Hexagonal Hf3MoN4 from first principles

This crystal was modelled from Nb3MoN4 (P-6m2; itself made from NbN by substitution) by replacing Nb by Hf.

Method
Structure relaxed by PBEsol in our DFT code. Relaxed separately: the machine-learned potential SevenNet-0, r2SCAN (our DFT code) and PBE (VASP).

Computing times, on virtual CPUs of a shared Intel Xeon (Granite Rapids) server
Method | k-points | One run
PBEsol (our DFT code) | 14×14×3 | 64 s on 1 CPU
PBE (VASP) | 14×14×3 | not given
r2SCAN (our DFT code) | 14×14×3 | 2.5 min on 1 CPU
SevenNet-0 | n/a | under 1 s on 1 CPU
One run is the wall time to compute the 8-atom cell from scratch, at fixed geometry with those k-points, plus any analysis of its bands, orbitals and charges, which differs between methods.

PBEsol: This metal's phonons change too much with the k-mesh or smearing to give. The density of states is a broadened average over interpolated bands, and can be 20% or more from the value at the Fermi level itself.

Properties
Property | PBEsol | SevenNet-0 | r2SCAN | PBE
Formation energy (eV/atom) | −1.394 | −1.367 | −1.375 | −1.264
Volume per atom (Å³) | 10.99 | 11.25 | 11.19 | 11.27
Bulk modulus (GPa) | n/a | 264 | 288 | n/a
Density of states at E_F (states/eV per atom) | 0.51 | n/a | 0.48 | 0.53
Shear modulus (GPa) | n/a | 83 | 130 | n/a
Debye temperature from elasticity (K) | n/a | 383 | 475 | n/a

It has no band gap in PBEsol, and the states at the Fermi level are mainly Hf d and Mo d.

Stability
At 0 K, PBEsol finds it unstable, with imaginary vibration at the zone centre (down to 81i cm⁻¹), though r2SCAN finds no imaginary vibration at the zone centre.

Structure
The crystal is hexagonal (P-6m2). Its primitive cell in extended XYZ format, in Å:
8
Lattice="3.0555 0 0 -1.5277 2.6461 0 0 0 10.8723" pbc="T T T"
N 0 0 9.512
N 0 0 6.732
N 0 0 4.14
N 0 0 1.36
Hf 1.528 0.882 0
Hf 0 1.764 8.156
Hf 0 1.764 2.717
Mo 1.528 0.882 5.436